Relaxed structures: Ga3Al5P4As4

In Ga3Al5P4As4, one Ga atom in 6 (site 3 of 3) was replaced by Si or Sn. All runs used one cell of 32 atoms, in which the atoms and the lattice relaxed.

Ga3Al5P4As4 (P1), relaxed in r2SCAN (VASP):
32
Lattice="0.0004 -7.8801 -0.0002 8.5723 -1.9704 -0.0018 0.449 1.9702 10.2188" pbc="T T T"
Al 0.08 -7.88 0.011
Al 0.08 -3.94 0.011
P 1.387 -5.91 0.287
P 1.387 -1.97 0.287
Al 5.399 -7.88 1.203
Al 5.399 -3.94 1.203
As 6.781 -5.91 1.583
As 6.781 -1.97 1.583
Ga 2.228 -5.911 2.499
Ga 2.228 -1.971 2.499
As 3.613 -7.881 2.873
As 3.613 -3.94 2.873
Ga 7.596 -5.911 3.896
Ga 7.596 -1.971 3.896
As 0.435 -5.91 4.166
As 0.435 -1.97 4.166
Al 4.51 -3.94 5.16
Al 4.51 0 5.16
P 5.816 -5.91 5.461
P 5.815 -1.97 5.461
Ga 1.424 -5.911 6.4
Ga 1.424 -1.971 6.4
P 2.733 -3.941 6.73
P 2.733 0 6.73
Al 6.721 -5.91 7.653
Al 6.721 -1.97 7.653
As 8.126 -7.88 7.985
As 8.126 -3.94 7.985
Al 3.62 -3.939 8.935
Al 3.62 0.001 8.935
P 4.937 -5.909 9.229
P 4.937 -1.969 9.229

Ga3Al5P4As4 (P1), relaxed in PBEsol (VASP):
32
Lattice="0.0002 -7.8789 -0.0002 8.5663 -1.9699 -0.0023 0.4481 1.97 10.2136" pbc="T T T"
Al 0.085 -7.879 0.013
Al 0.085 -3.94 0.013
P 1.391 -5.91 0.29
P 1.39 -1.97 0.29
Al 5.394 -7.879 1.198
Al 5.394 -3.94 1.199
As 6.78 -5.909 1.587
As 6.779 -1.97 1.587
Ga 2.222 -5.91 2.498
Ga 2.222 -1.971 2.499
As 3.605 -7.88 2.871
As 3.605 -3.94 2.871
Ga 7.591 -5.909 3.899
Ga 7.59 -1.97 3.899
As 0.433 -5.909 4.165
As 0.433 -1.969 4.165
Al 4.505 -3.939 5.158
Al 4.505 0 5.158
P 5.811 -5.909 5.455
P 5.811 -1.97 5.455
Ga 1.426 -5.908 6.396
Ga 1.425 -1.969 6.396
P 2.725 -3.938 6.726
P 2.725 0.001 6.726
Al 6.716 -5.909 7.646
Al 6.716 -1.97 7.646
As 8.125 -7.879 7.978
As 8.124 -3.939 7.979
Al 3.618 -3.939 8.928
Al 3.618 0 8.928
P 4.933 -5.909 9.22
P 4.932 -1.97 9.22

Si substituting for Ga (site 3 of 3) in Ga3Al5P4As4 (P1), 1 in 6, relaxed in r2SCAN (VASP):
32
Lattice="0.002 -7.9367 0.0082 8.4984 -1.9863 -0.0018 0.4422 1.9733 10.1652" pbc="T T T"
Al 0.122 -7.937 0.015
Al 0.092 -3.972 0.012
P 1.385 -5.95 0.303
P 1.376 -1.99 0.281
Al 5.368 -7.94 1.198
Al 5.368 -3.973 1.191
As 6.733 -5.962 1.588
As 6.738 -1.981 1.564
Ga 2.229 -5.955 2.512
Ga 2.199 -1.986 2.492
As 3.579 -7.946 2.858
As 3.579 -3.963 2.855
Ga 7.53 -5.945 3.903
Ga 7.51 -2.003 3.901
As 0.444 -5.957 4.224
As 0.418 -1.983 4.16
Al 4.448 -3.989 5.136
Al 4.444 0.008 5.132
P 5.743 -5.959 5.438
P 5.71 -1.989 5.442
Si 1.461 -5.96 6.393
Ga 1.42 -1.992 6.381
P 2.636 -4.018 6.694
P 2.634 0.037 6.684
Al 6.681 -5.954 7.597
Al 6.674 -2.004 7.593
As 8.111 -7.948 7.901
As 8.047 -3.978 7.946
Al 3.601 -3.996 8.893
Al 3.587 0.001 8.88
P 4.911 -5.975 9.176
P 4.891 -1.986 9.158

Si substituting for Ga (site 3 of 3) in Ga3Al5P4As4 (P1), 1 in 6, relaxed in PBEsol (VASP):
32
Lattice="0.0024 -7.937 0.0091 8.4908 -1.9868 -0.0014 0.4419 1.9722 10.1602" pbc="T T T"
Al 0.129 -7.937 0.017
Al 0.099 -3.973 0.015
P 1.389 -5.95 0.306
P 1.379 -1.991 0.282
Al 5.365 -7.941 1.196
Al 5.364 -3.975 1.188
As 6.732 -5.964 1.595
As 6.736 -1.983 1.569
Ga 2.226 -5.956 2.511
Ga 2.194 -1.987 2.487
As 3.571 -7.948 2.857
As 3.571 -3.962 2.854
Ga 7.523 -5.945 3.91
Ga 7.499 -2.005 3.906
As 0.439 -5.959 4.217
As 0.417 -1.982 4.158
Al 4.442 -3.99 5.137
Al 4.439 0.009 5.131
P 5.736 -5.959 5.434
P 5.701 -1.989 5.439
Si 1.458 -5.961 6.387
Ga 1.417 -1.992 6.376
P 2.629 -4.016 6.694
P 2.628 0.033 6.682
Al 6.677 -5.956 7.592
Al 6.668 -2.004 7.587
As 8.104 -7.949 7.899
As 8.044 -3.979 7.942
Al 3.603 -3.998 8.888
Al 3.588 0 8.875
P 4.908 -5.977 9.17
P 4.886 -1.988 9.151

Sn substituting for Ga (site 3 of 3) in Ga3Al5P4As4 (P1), 1 in 6, relaxed in r2SCAN (VASP):
32
Lattice="0.0045 -7.9786 -0.0066 8.5791 -1.9995 -0.0128 0.4371 2.0028 10.2541" pbc="T T T"
Al 0.089 -7.978 0.037
Al 0.079 -3.988 0.011
P 1.375 -5.979 0.272
P 1.377 -1.998 0.276
Al 5.397 -7.982 1.183
Al 5.424 -3.992 1.213
As 6.774 -5.991 1.564
As 6.775 -1.992 1.58
Ga 2.253 -5.975 2.472
Ga 2.234 -2.002 2.491
As 3.607 -7.982 2.864
As 3.618 -3.985 2.87
Ga 7.57 -5.965 3.88
Ga 7.611 -2.019 3.88
As 0.391 -5.97 4.07
As 0.432 -2.003 4.158
Al 4.542 -3.955 5.146
Al 4.541 -0.033 5.148
P 5.79 -5.982 5.463
P 5.855 -1.994 5.455
Ga 1.374 -1.993 6.408
Sn 1.496 -5.979 6.456
P 2.817 -3.801 6.765
P 2.815 -0.182 6.766
Al 6.674 -5.957 7.67
Al 6.688 -2.014 7.678
As 8.105 -3.99 8.004
As 8.008 -7.969 8.084
Al 3.625 -3.953 8.994
Al 3.633 -0.027 8.992
P 4.894 -5.973 9.245
P 4.945 -1.996 9.292

Sn substituting for Ga (site 3 of 3) in Ga3Al5P4As4 (P1), 1 in 6, relaxed in PBEsol (VASP):
32
Lattice="0.0043 -7.9652 0.0028 8.5774 -1.996 -0.004 0.4447 1.9874 10.2434" pbc="T T T"
Al 0.086 -3.983 0.022
Al 0.1 -7.967 0.053
P 1.381 -5.97 0.283
P 1.384 -1.997 0.285
Al 5.398 -7.97 1.193
Al 5.424 -3.986 1.213
As 6.776 -5.982 1.583
As 6.778 -1.99 1.592
Ga 2.257 -5.97 2.474
Ga 2.231 -2.003 2.494
As 3.603 -7.973 2.874
As 3.615 -3.981 2.872
Ga 7.564 -5.952 3.897
Ga 7.603 -2.02 3.893
As 0.385 -5.96 4.061
As 0.433 -2.002 4.16
Al 4.545 -3.96 5.147
Al 4.542 -0.032 5.147
P 5.794 -5.978 5.472
P 5.849 -1.995 5.46
Sn 1.488 -5.978 6.442
Ga 1.38 -1.999 6.405
P 2.816 -3.819 6.766
P 2.811 -0.173 6.766
Al 6.683 -5.954 7.674
Al 6.694 -2.023 7.674
As 8.118 -3.992 8.011
As 8.022 -7.967 8.097
Al 3.634 -3.963 8.994
Al 3.643 -0.033 8.988
P 4.905 -5.975 9.247
P 4.949 -2.003 9.28
